Relaxed structures: Hf2Co2Ag

In Hf2Co2Ag, every Hf atom was replaced by Ti, Zr or Ta. Each began in the structure of Hf2Co2Ag, and the atoms and the lattice relaxed within its symmetry.

Hf2Co2Ag (P4/mbm), relaxed in r2SCAN (our DFT code):
{"group": "P4/mbm", "cell": {"a": 7.164, "c": 3.078}, "sites": [["Ag", "2b", 0, 0, 0.5], ["Co", "4h", 0.1333, 0.3667, 0.5], ["Hf", "4g", 0.1619, 0.6619, 0]]}

Hf2Co2Ag (P4/mbm), relaxed in PBEsol (our DFT code):
{"group": "P4/mbm", "cell": {"a": 7.07, "c": 3.098}, "sites": [["Ag", "2b", 0, 0, 0.5], ["Co", "4h", 0.1328, 0.3672, 0.5], ["Hf", "4g", 0.1633, 0.6633, 0]]}

Hf2Co2Ag (P4/mbm), relaxed in vdW-DF3-opt2 (Quantum ESPRESSO):
{"group": "P4/mbm", "cell": {"a": 7.037, "c": 3.155}, "sites": [["Ag", "2b", 0, 0, 0.5], ["Co", "4h", 0.1325, 0.3675, 0.5], ["Hf", "4g", 0.1636, 0.6636, 0]]}

Hf2Co2Ag (P4/mbm), relaxed in LDA (VASP):
{"group": "P4/mbm", "cell": {"a": 6.963, "c": 3.084}, "sites": [["Ag", "2b", 0, 0, 0.5], ["Co", "4h", 0.133, 0.367, 0.5], ["Hf", "4g", 0.1637, 0.6637, 0]]}

Hf2Co2Ag (P4/mbm), relaxed in r2SCAN+rVV10 (our DFT code):
{"group": "P4/mbm", "cell": {"a": 7.132, "c": 3.068}, "sites": [["Ag", "2b", 0, 0, 0.5], ["Co", "4h", 0.1333, 0.3667, 0.5], ["Hf", "4g", 0.1624, 0.6624, 0]]}

Ti2Co2Ag (P4/mbm), relaxed in PBEsol (our DFT code):
{"group": "P4/mbm", "cell": {"a": 6.89, "c": 2.841}, "sites": [["Ag", "2b", 0, 0, 0.5], ["Co", "4h", 0.1344, 0.3656, 0.5], ["Ti", "4g", 0.1599, 0.6599, 0]]}

Ti2Co2Ag (P4/mbm), relaxed in vdW-DF3-opt2 (Quantum ESPRESSO):
{"group": "P4/mbm", "cell": {"a": 6.901, "c": 2.85}, "sites": [["Ag", "2b", 0, 0, 0.5], ["Co", "4h", 0.1345, 0.3655, 0.5], ["Ti", "4g", 0.1597, 0.6597, 0]]}

Ti2Co2Ag (P4/mbm), relaxed in LDA (VASP):
{"group": "P4/mbm", "cell": {"a": 6.813, "c": 2.815}, "sites": [["Ag", "2b", 0, 0, 0.5], ["Co", "4h", 0.1347, 0.3653, 0.5], ["Ti", "4g", 0.1603, 0.6603, 0]]}

Ti2Co2Ag (P4/mbm), relaxed in r2SCAN+rVV10 (our DFT code):
{"group": "P4/mbm", "cell": {"a": 6.917, "c": 2.846}, "sites": [["Ag", "2b", 0, 0, 0.5], ["Co", "4h", 0.1344, 0.3656, 0.5], ["Ti", "4g", 0.1595, 0.6595, 0]]}

Zr2Co2Ag (P4/mbm), relaxed in PBEsol (our DFT code):
{"group": "P4/mbm", "cell": {"a": 7.015, "c": 3.205}, "sites": [["Ag", "2b", 0, 0, 0.5], ["Co", "4h", 0.1315, 0.3685, 0.5], ["Zr", "4g", 0.1658, 0.6658, 0]]}

Zr2Co2Ag (P4/mbm), relaxed in vdW-DF3-opt2 (Quantum ESPRESSO):
{"group": "P4/mbm", "cell": {"a": 7.028, "c": 3.227}, "sites": [["Ag", "2b", 0, 0, 0.5], ["Co", "4h", 0.1315, 0.3685, 0.5], ["Zr", "4g", 0.1658, 0.6658, 0]]}

Zr2Co2Ag (P4/mbm), relaxed in LDA (VASP):
{"group": "P4/mbm", "cell": {"a": 6.934, "c": 3.193}, "sites": [["Ag", "2b", 0, 0, 0.5], ["Co", "4h", 0.1319, 0.3681, 0.5], ["Zr", "4g", 0.166, 0.666, 0]]}

Zr2Co2Ag (P4/mbm), relaxed in r2SCAN+rVV10 (our DFT code):
{"group": "P4/mbm", "cell": {"a": 7.147, "c": 3.13}, "sites": [["Ag", "2b", 0, 0, 0.5], ["Co", "4h", 0.1323, 0.3677, 0.5], ["Zr", "4g", 0.1644, 0.6644, 0]]}

Ta2Co2Ag (P4/mbm), relaxed in PBEsol (our DFT code):
{"group": "P4/mbm", "cell": {"a": 7.024, "c": 2.908}, "sites": [["Ag", "2b", 0, 0, 0.5], ["Co", "4h", 0.1301, 0.3699, 0.5], ["Ta", "4g", 0.1654, 0.6654, 0]]}

Ta2Co2Ag (P4/mbm), relaxed in vdW-DF3-opt2 (Quantum ESPRESSO):
{"group": "P4/mbm", "cell": {"a": 7.038, "c": 2.922}, "sites": [["Ag", "2b", 0, 0, 0.5], ["Co", "4h", 0.1303, 0.3697, 0.5], ["Ta", "4g", 0.1652, 0.6652, 0]]}

Ta2Co2Ag (P4/mbm), relaxed in LDA (VASP):
{"group": "P4/mbm", "cell": {"a": 6.96, "c": 2.892}, "sites": [["Ag", "2b", 0, 0, 0.5], ["Co", "4h", 0.1301, 0.3699, 0.5], ["Ta", "4g", 0.1659, 0.6659, 0]]}

Ta2Co2Ag (P4/mbm), relaxed in r2SCAN+rVV10 (our DFT code):
{"group": "P4/mbm", "cell": {"a": 7.05, "c": 2.902}, "sites": [["Ag", "2b", 0, 0, 0.5], ["Co", "4h", 0.1302, 0.3698, 0.5], ["Ta", "4g", 0.1653, 0.6653, 0]]}

Ta2Co2Ag (P4/mbm), relaxed in HSE06 (our DFT code):
{"group": "P4/mbm", "cell": {"a": 7.075, "c": 2.898}, "sites": [["Ag", "2b", 0, 0, 0.5], ["Co", "4h", 0.1291, 0.3709, 0.5], ["Ta", "4g", 0.166, 0.666, 0]]}

Ti2Co2Ag (P4/mbm), held on the lattice of Hf2Co2Ag, relaxed in r2SCAN (our DFT code):
{"group": "P4/mbm", "cell": {"a": 7.165, "c": 3.078}, "sites": [["Ag", "2b", 0, 0, 0.5], ["Co", "4h", 0.1314, 0.3686, 0.5], ["Ti", "4g", 0.1543, 0.6543, 0]]}

Ti2Co2Ag (P4/mbm), held on the lattice of Hf2Co2Ag, relaxed in PBEsol (our DFT code):
{"group": "P4/mbm", "cell": {"a": 7.07, "c": 3.098}, "sites": [["Ag", "2b", 0, 0, 0.5], ["Co", "4h", 0.1315, 0.3685, 0.5], ["Ti", "4g", 0.1556, 0.6556, 0]]}

Ti2Co2Ag (P4/mbm), held on the lattice of Hf2Co2Ag, relaxed in vdW-DF3-opt2 (Quantum ESPRESSO):
{"group": "P4/mbm", "cell": {"a": 7.037, "c": 3.155}, "sites": [["Ag", "2b", 0, 0, 0.5], ["Co", "4h", 0.131, 0.369, 0.5], ["Ti", "4g", 0.1548, 0.6548, 0]]}

Ti2Co2Ag (P4/mbm), held on the lattice of Hf2Co2Ag, relaxed in LDA (VASP):
{"group": "P4/mbm", "cell": {"a": 6.964, "c": 3.083}, "sites": [["Ag", "2b", 0, 0, 0.5], ["Co", "4h", 0.132, 0.368, 0.5], ["Ti", "4g", 0.1564, 0.6564, 0]]}

Ti2Co2Ag (P4/mbm), held on the lattice of Hf2Co2Ag, relaxed in r2SCAN+rVV10 (our DFT code):
{"group": "P4/mbm", "cell": {"a": 7.131, "c": 3.07}, "sites": [["Ag", "2b", 0, 0, 0.5], ["Co", "4h", 0.1318, 0.3682, 0.5], ["Ti", "4g", 0.1554, 0.6554, 0]]}
